Relaxed structures: HfZr3O8

In HfZr3O8, a fraction x of the Hf atoms was replaced by Mo. Every composition used one cell of 24 atoms with 2 of these sites, and the atoms and the lattice relaxed.

HfMoZr6O16 (I222), spin-polarized, relaxed in PBEsol (VASP):
{"group": "I222", "cell": {"a": 5.648, "b": 10.498, "c": 11.301}, "sites": [["Hf", "2a", 0, 0, 0], ["Mo", "2c", 0, 0, 0.5], ["O", "4g", 0, 0.2024, 0], ["O", "4h", 0, 0.196, 0.5], ["O", "8k", 0.0061, 0.2978, 0.7488], ["O", "8k", 0.2474, 0.0413, 0.3774], ["O", "8k", 0.2494, 0.0484, 0.8764], ["Zr", "4j", 0, 0.5, 0.2495], ["Zr", "8k", 0.2484, 0.2484, 0.3757]]}

MoZr3O8 (C222), spin-polarized, relaxed in r2SCAN (VASP):
{"group": "C222", "cell": {"a": 5.667, "b": 10.443, "c": 5.671}, "sites": [["Mo", "2a", 0, 0, 0], ["O", "4g", 0, 0.2012, 0], ["O", "4h", 0, 0.2978, 0.5], ["O", "8l", 0.2464, 0.0412, 0.755], ["Zr", "2c", 0, 0.5, 0.5], ["Zr", "4k", 0.25, 0.25, 0.7534]]}

MoZr3O8 (C222), spin-polarized, relaxed in PBEsol (VASP):
{"group": "C222", "cell": {"a": 5.647, "b": 10.387, "c": 5.648}, "sites": [["Mo", "2a", 0, 0, 0], ["O", "4g", 0, 0.1985, 0], ["O", "4h", 0, 0.297, 0.5], ["O", "8l", 0.2469, 0.0421, 0.7552], ["Zr", "2c", 0, 0.5, 0.5], ["Zr", "4k", 0.25, 0.25, 0.7522]]}
